Relaxed structures: AgCu5Sn2

One point defect at a time was put into AgCu5Sn2: Cu vacancy (site 3 of 3); Sn vacancy (site 1 of 2); Sn vacancy (site 2 of 2). The perfect cell has 32 atoms. Its lattice was held, and the atoms relaxed.

AgCu5Sn2 (Pmm2), relaxed in r2SCAN:
{"group": "Pmm2", "cell": {"a": 4.33, "b": 5.789, "c": 4.76}, "sites": [["Ag", "1b", 0, 0.5, 0.3004], ["Cu", "1c", 0.5, 0, 0.681], ["Cu", "2g", 0, 0.2283, 0.8368], ["Cu", "2h", 0.5, 0.2265, 0.1528], ["Sn", "1a", 0, 0, 0.3404], ["Sn", "1d", 0.5, 0.5, 0.699]]}

AgCu5Sn2 (Pmm2), relaxed in PBEsol:
{"group": "Pmm2", "cell": {"a": 4.32, "b": 5.706, "c": 4.74}, "sites": [["Ag", "1b", 0, 0.5, 0.3017], ["Cu", "1c", 0.5, 0, 0.684], ["Cu", "2g", 0, 0.231, 0.837], ["Cu", "2h", 0.5, 0.2304, 0.1539], ["Sn", "1a", 0, 0, 0.341], ["Sn", "1d", 0.5, 0.5, 0.6915]]}

A neutral Cu vacancy (site 3 of 3) in AgCu5Sn2 (Pmm2), 32-atom cell, relaxed in r2SCAN:
31
Lattice="-4.3298 -5.789 -4.76 4.3298 5.789 -4.76 4.3298 -5.789 4.76" pbc="T T T"
Ag -0.222 -2.9 -6.21
Cu -2.165 -4.725 -5.52
Cu 2.165 -4.267 -5.503
Cu 2.165 -1.472 -5.45
Cu 2.165 1.078 -5.419
Cu 0.01 -4.489 -3.997
Cu 4.32 -4.489 -3.997
Cu -0.022 -1.302 -3.957
Cu 4.351 -1.302 -3.957
Cu 4.369 4.459 -3.969
Cu 4.292 1.358 -3.945
Sn -2.165 -2.929 -3.548
Cu 2.165 -5.761 -3.328
Cu -2.165 -5.844 -3.22
Sn 2.165 -2.903 -3.203
Cu 2.165 -0.055 -3.129
Sn 0.015 -5.779 -1.614
Sn 4.315 -5.779 -1.614
Sn 4.448 -0.054 -1.568
Ag 0.222 -8.689 -1.45
Ag -0.2 -2.893 -1.445
Ag 4.53 -2.893 -1.445
Cu 2.165 -1.494 -0.75
Cu 2.165 -6.87 -0.674
Cu 2.165 -4.26 -0.725
Cu 4.367 -4.431 0.815
Cu 4.29 -1.33 0.791
Sn 6.495 -2.76 1.095
Cu 2.165 -5.605 1.502
Sn 2.165 -2.866 1.578
Sn 4.212 -5.843 3.192

A neutral Cu vacancy (site 3 of 3) in AgCu5Sn2 (Pmm2), 32-atom cell, relaxed in PBEsol:
31
Lattice="-4.3199 -5.7062 -4.7395 4.3199 5.7062 -4.7395 4.3199 -5.7062 4.7395" pbc="T T T"
Ag -0.162 -2.863 -6.193
Cu -2.16 -4.575 -5.521
Cu 2.16 -4.203 -5.468
Cu 2.16 -1.435 -5.422
Cu 2.16 1.118 -5.427
Cu 0.013 -4.397 -3.978
Cu 4.307 -4.397 -3.978
Cu 4.363 4.393 -3.951
Cu -0.016 -1.312 -3.946
Cu 4.336 -1.312 -3.946
Cu 4.289 1.333 -3.932
Sn -2.16 -2.884 -3.436
Cu 2.16 -5.684 -3.317
Cu -2.16 -5.728 -3.233
Sn 2.16 -2.85 -3.167
Cu 2.16 -0.021 -3.132
Sn 0.014 -5.702 -1.61
Sn 4.305 -5.702 -1.61
Sn 4.446 -0.051 -1.565
Ag 0.162 -8.569 -1.454
Ag -0.157 -2.851 -1.422
Ag 4.477 -2.851 -1.422
Cu 2.16 -6.872 -0.721
Cu 2.16 -4.237 -0.728
Cu 2.16 -1.435 -0.744
Cu 4.351 -4.374 0.808
Cu 4.277 -1.314 0.788
Sn 6.48 -2.732 1.177
Cu 2.16 -5.595 1.453
Sn 2.16 -2.838 1.56
Sn 4.194 -5.757 3.175

A neutral Sn vacancy (site 1 of 2) in AgCu5Sn2 (Pmm2), 32-atom cell, relaxed in r2SCAN:
{"group": "Imm2", "cell": {"a": 8.66, "b": 11.578, "c": 9.52}, "sites": [["Ag", "4c", 0.2155, 0.5, 0.9079], ["Ag", "4c", 0.2412, 0.5, 0.4155], ["Cu", "4d", 0, 0.1168, 0.8288], ["Cu", "4d", 0, 0.1531, 0.3186], ["Cu", "4d", 0, 0.2362, 0.5925], ["Cu", "4d", 0, 0.2607, 0.0854], ["Cu", "4d", 0, 0.339, 0.8232], ["Cu", "4d", 0, 0.386, 0.3025], ["Cu", "8e", 0.2488, 0.3773, 0.1684], ["Cu", "8e", 0.2495, 0.3564, 0.6713], ["Sn", "2a", 0, 0, 0.1081], ["Sn", "2a", 0, 0, 0.5761], ["Sn", "2b", 0, 0.5, 0.6256], ["Sn", "8e", 0.2469, 0.2526, 0.4215]]}

A neutral Sn vacancy (site 1 of 2) in AgCu5Sn2 (Pmm2), 32-atom cell, relaxed in PBEsol:
{"group": "Imm2", "cell": {"a": 8.64, "b": 11.412, "c": 9.479}, "sites": [["Ag", "4c", 0.2223, 0.5, 0.905], ["Ag", "4c", 0.2445, 0.5, 0.4142], ["Cu", "4d", 0, 0.1184, 0.826], ["Cu", "4d", 0, 0.1487, 0.3217], ["Cu", "4d", 0, 0.2398, 0.5927], ["Cu", "4d", 0, 0.2613, 0.0883], ["Cu", "4d", 0, 0.3443, 0.8246], ["Cu", "4d", 0, 0.3842, 0.3096], ["Cu", "8e", 0.2469, 0.3788, 0.1678], ["Cu", "8e", 0.2499, 0.1427, 0.1711], ["Sn", "2a", 0, 0, 0.1048], ["Sn", "2a", 0, 0, 0.5736], ["Sn", "2b", 0, 0.5, 0.6172], ["Sn", "8e", 0.2481, 0.2519, 0.4218]]}

A neutral Sn vacancy (site 2 of 2) in AgCu5Sn2 (Pmm2), 32-atom cell, relaxed in r2SCAN:
{"group": "Imm2", "cell": {"a": 8.66, "b": 11.578, "c": 9.52}, "sites": [["Ag", "4d", 0, 0.2383, 0.6541], ["Ag", "4d", 0, 0.2495, 0.1449], ["Cu", "4c", 0.2449, 0, 0.8363], ["Cu", "4c", 0.2472, 0, 0.3433], ["Cu", "4d", 0, 0.1079, 0.4238], ["Cu", "4d", 0, 0.1117, 0.9043], ["Cu", "4d", 0, 0.3833, 0.4234], ["Cu", "4d", 0, 0.387, 0.918], ["Cu", "8e", 0.2446, 0.1093, 0.5801], ["Cu", "8e", 0.2493, 0.3862, 0.5771], ["Sn", "2a", 0, 0, 0.1622], ["Sn", "2b", 0, 0.5, 0.174], ["Sn", "2b", 0, 0.5, 0.6712], ["Sn", "8e", 0.2486, 0.2507, 0.3493]]}

A neutral Sn vacancy (site 2 of 2) in AgCu5Sn2 (Pmm2), 32-atom cell, relaxed in PBEsol:
{"group": "Imm2", "cell": {"a": 8.64, "b": 11.412, "c": 9.479}, "sites": [["Ag", "4d", 0, 0.2388, 0.655], ["Ag", "4d", 0, 0.2495, 0.1458], ["Cu", "4c", 0.2449, 0, 0.8365], ["Cu", "4c", 0.2477, 0, 0.344], ["Cu", "4d", 0, 0.1092, 0.4244], ["Cu", "4d", 0, 0.1128, 0.9055], ["Cu", "4d", 0, 0.3819, 0.4234], ["Cu", "4d", 0, 0.3858, 0.9182], ["Cu", "8e", 0.2446, 0.1108, 0.5807], ["Cu", "8e", 0.2492, 0.3847, 0.5771], ["Sn", "2a", 0, 0, 0.1636], ["Sn", "2b", 0, 0.5, 0.174], ["Sn", "2b", 0, 0.5, 0.6713], ["Sn", "8e", 0.2487, 0.2504, 0.3461]]}
